Relaxed structures: Pd

In pure Pd, a fraction x of the Pd atoms was replaced by Cu. Every composition used one cell of 4 atoms, and the atoms and the lattice relaxed.

CuPd3 (Pm-3m), relaxed in PBEsol (GPAW):
{"group": "Pm-3m", "cell": {"a": 3.815}, "sites": [["Cu", "1a", 0, 0, 0], ["Pd", "3c", 0, 0.5, 0.5]]}

Cu3Pd (Pm-3m), relaxed in PBE (VASP):
{"group": "Pm-3m", "cell": {"a": 3.721}, "sites": [["Cu", "3d", 0, 0, 0.5], ["Pd", "1b", 0.5, 0.5, 0.5]]}

Cu3Pd (Pm-3m), relaxed in PBEsol (GPAW):
{"group": "Pm-3m", "cell": {"a": 3.665}, "sites": [["Cu", "3d", 0, 0, 0.5], ["Pd", "1b", 0.5, 0.5, 0.5]]}
